Relaxed structures: In3AlNP3

One point defect at a time was put into In3AlNP3: P vacancy (site 6 of 6); Al-on-In antisite (site 2 of 6). The perfect cell has 48 atoms. Its lattice was held, and the atoms relaxed.

In3AlNP3 (Cm), relaxed in r2SCAN:
{"group": "Cm", "cell": {"a": 6.82, "b": 3.938, "c": 25.996, "beta": 95.03}, "sites": [["Al", "2a", 0.2499, 0.5, 0.2496], ["Al", "2a", 0.2499, 0, 0.7498], ["In", "2a", 0.0054, 0.5, 0.5161], ["In", "2a", 0.1265, 0.5, 0.8795], ["In", "2a", 0.1265, 0, 0.3795], ["In", "2a", 0.374, 0.5, 0.622], ["In", "2a", 0.374, 0, 0.122], ["In", "2a", 0.495, 0.5, 0.985], ["N", "2a", 0.0333, 0.5, 0.5998], ["N", "2a", 0.1544, 0.5, 0.9633], ["P", "2a", 0.0278, 0, 0.0835], ["P", "2a", 0.159, 0, 0.477], ["P", "2a", 0.2802, 0, 0.8406], ["P", "2a", 0.2802, 0.5, 0.3406], ["P", "2a", 0.4069, 0, 0.2207], ["P", "2a", 0.407, 0.5, 0.721]]}

In3AlNP3 (Cm), relaxed in PBEsol:
{"group": "Cm", "cell": {"a": 6.795, "b": 3.923, "c": 25.918, "beta": 95.01}, "sites": [["Al", "2a", 0.2498, 0.5, 0.2495], ["Al", "2a", 0.2499, 0, 0.7497], ["In", "2a", 0.0055, 0.5, 0.5162], ["In", "2a", 0.1265, 0, 0.3796], ["In", "2a", 0.1265, 0.5, 0.8796], ["In", "2a", 0.3739, 0.5, 0.6218], ["In", "2a", 0.374, 0, 0.122], ["In", "2a", 0.4949, 0.5, 0.985], ["N", "2a", 0.0333, 0.5, 0.5999], ["N", "2a", 0.1545, 0.5, 0.9635], ["P", "2a", 0.0278, 0, 0.0834], ["P", "2a", 0.159, 0, 0.4769], ["P", "2a", 0.2802, 0.5, 0.3407], ["P", "2a", 0.2803, 0, 0.8407], ["P", "2a", 0.4068, 0, 0.2205], ["P", "2a", 0.407, 0.5, 0.7208]]}

A neutral P vacancy (site 6 of 6) in In3AlNP3 (Cm), 48-atom cell, relaxed in r2SCAN:
47
Lattice="-5.9064 3.4101 -0.0003 0 -6.8202 -0.0003 1.9708 1.1378 25.8965" pbc="T T T"
P -1.97 -3.422 2.15
P -3.948 0.005 2.15
P 0.007 0.004 2.153
In -1.971 -1.138 3.139
In -0.001 -4.547 3.168
In -3.939 2.273 3.168
P 0 -4.547 5.717
P -1.969 -1.137 5.698
P -3.938 2.273 5.717
Al -3.935 -2.272 6.468
Al -0.003 -2.272 6.468
Al -1.969 1.134 6.468
P -3.935 -2.272 8.819
P 0 -2.273 8.82
P -1.968 1.136 8.82
In -1.968 -3.411 9.833
In -3.938 0.001 9.833
In 0.002 0.001 9.831
P -1.967 -3.409 12.36
P -3.936 0.001 12.36
P 0.003 0.002 12.358
In 0.002 -4.546 13.374
In -1.965 -1.134 13.373
In -3.936 2.275 13.374
N 0.002 -4.55 15.557
N -1.96 -1.131 15.556
N -3.939 2.277 15.557
In -3.927 -2.267 16.053
In 0.003 -2.28 16.054
In -1.973 1.143 16.054
P -3.921 -2.264 18.717
P 0.004 -2.285 18.721
P -1.977 1.146 18.721
Al 0.005 0.003 19.15
Al -1.966 -3.408 19.491
Al -3.934 0.002 19.491
P -1.971 -3.406 21.845
P -3.935 -0.004 21.845
In -1.71 -0.987 22.77
In 1.714 -0.995 22.763
In -0.004 1.982 22.763
N 0 -4.583 24.921
N -1.94 -1.12 24.924
N -3.969 2.292 24.921
In -3.926 -2.267 25.504
In 0 -2.286 25.502
In -1.98 1.143 25.502

A neutral P vacancy (site 6 of 6) in In3AlNP3 (Cm), 48-atom cell, relaxed in PBEsol:
47
Lattice="-5.8844 3.3974 0.0002 0 -6.7947 0.0002 1.96 1.1316 25.8192" pbc="T T T"
P -1.963 -3.411 2.133
P -3.936 0.005 2.133
P 0.008 0.005 2.135
In -1.964 -1.134 3.118
In -0.002 -4.53 3.153
In -3.924 2.264 3.153
P -0.001 -4.53 5.692
P -1.963 -1.133 5.669
P -3.924 2.264 5.692
Al -3.921 -2.264 6.445
Al -0.005 -2.263 6.445
Al -1.963 1.128 6.445
P -3.922 -2.264 8.796
P -0.002 -2.264 8.796
P -1.962 1.13 8.796
In -1.962 -3.399 9.809
In -3.924 0.001 9.809
In 0.001 0.001 9.81
P -1.962 -3.398 12.326
P -3.923 0 12.326
P 0.001 0.001 12.328
In 0 -4.529 13.343
In -1.961 -1.132 13.342
In -3.922 2.264 13.343
N 0 -4.531 15.521
N -1.957 -1.13 15.521
N -3.924 2.266 15.521
In -3.919 -2.263 16.017
In 0.001 -2.266 16.018
In -1.962 1.134 16.018
P -3.91 -2.257 18.661
P 0.002 -2.276 18.665
P -1.97 1.139 18.665
Al 0.004 0.002 19.171
Al -1.96 -3.397 19.432
Al -3.922 0 19.432
P -1.967 -3.394 21.782
P -3.923 -0.006 21.782
In -1.699 -0.981 22.69
In 1.698 -0.99 22.683
In -0.008 1.965 22.683
N -0.003 -4.57 24.84
N -1.935 -1.117 24.842
N -3.96 2.282 24.84
In -3.915 -2.26 25.415
In -0.004 -2.28 25.411
In -1.977 1.137 25.411

A neutral Al-on-In antisite (site 2 of 6) in In3AlNP3 (Cm), 48-atom cell, relaxed in r2SCAN:
48
Lattice="-5.9064 3.4101 -0.0003 0 -6.8202 -0.0003 1.9708 1.1378 25.8965" pbc="T T T"
P -2.071 -3.469 2.232
P 0.102 -0.059 2.232
P -3.937 0.118 2.232
Al -3.937 2.274 3.124
In 0 -4.547 3.151
In -1.969 -1.137 3.151
P -3.937 2.274 5.549
P 0.001 -4.547 5.703
P -1.968 -1.136 5.703
Al -3.937 -2.294 6.409
Al 0.019 -2.263 6.41
Al -1.987 1.148 6.41
P -3.937 -2.285 8.775
P 0.01 -2.267 8.775
P -1.978 1.143 8.775
In -1.962 -3.406 9.792
In -3.937 -0.007 9.791
In -0.006 0.004 9.791
P -1.965 -3.408 12.326
P -3.937 -0.002 12.326
P -0.001 0.002 12.326
In -3.937 2.274 13.347
In 0.001 -4.546 13.354
In -1.968 -1.136 13.354
N 0.002 -4.546 15.523
N -1.968 -1.136 15.523
N -3.937 2.274 15.518
In -3.936 -2.274 16.107
In 0.001 -2.273 16.107
In -1.968 1.138 16.107
P -3.935 -2.274 18.682
P 0 -2.273 18.682
P -1.968 1.139 18.682
Al -1.967 -3.409 19.444
Al -3.936 0.001 19.435
Al 0.001 0.001 19.435
P -1.967 -3.409 21.807
P -3.936 0.001 21.793
P 0.002 0.001 21.793
In 0.007 -4.549 22.813
In -1.967 -1.13 22.813
In -3.941 2.271 22.812
N 0.012 -4.552 24.988
N -1.967 -1.124 24.988
N -3.946 2.269 24.988
In -3.928 -2.277 25.563
In -0.006 -2.277 25.563
In -1.967 1.147 25.563

A neutral Al-on-In antisite (site 2 of 6) in In3AlNP3 (Cm), 48-atom cell, relaxed in PBEsol:
48
Lattice="-5.8844 3.3974 0.0002 0 -6.7947 0.0002 1.96 1.1316 25.8192" pbc="T T T"
P -2.06 -3.454 2.221
P 0.098 -0.057 2.221
P -3.923 0.114 2.221
In 0 -4.53 3.141
In -1.962 -1.133 3.141
Al -3.923 2.265 3.116
P -3.923 2.265 5.531
P 0 -4.53 5.682
P -1.962 -1.133 5.682
Al -3.923 -2.287 6.39
Al 0.018 -2.254 6.389
Al -1.981 1.143 6.389
P -3.923 -2.276 8.753
P 0.009 -2.26 8.752
P -1.972 1.138 8.752
In -1.956 -3.394 9.768
In -3.924 -0.008 9.767
In -0.007 0.003 9.767
P -1.96 -3.396 12.289
P -3.924 -0.004 12.288
P -0.004 0.001 12.288
In -0.001 -4.53 13.318
In -1.962 -1.133 13.318
In -3.924 2.264 13.311
N 0 -4.53 15.481
N -1.962 -1.132 15.481
N -3.924 2.264 15.475
In -3.923 -2.266 16.057
In -0.001 -2.265 16.057
In -1.963 1.133 16.057
P -3.923 -2.267 18.622
P -0.002 -2.266 18.622
P -1.963 1.134 18.622
Al -1.962 -3.398 19.385
Al -3.924 -0.001 19.375
Al -0.001 -0.001 19.375
P -1.963 -3.398 21.745
P -3.924 -0.001 21.73
P -0.001 -0.001 21.73
In 0.004 -4.534 22.749
In -1.963 -1.127 22.749
In -3.93 2.261 22.749
N 0.009 -4.536 24.919
N -1.963 -1.121 24.919
N -3.934 2.258 24.919
In -3.917 -2.27 25.484
In -0.008 -2.27 25.484
In -1.963 1.14 25.484
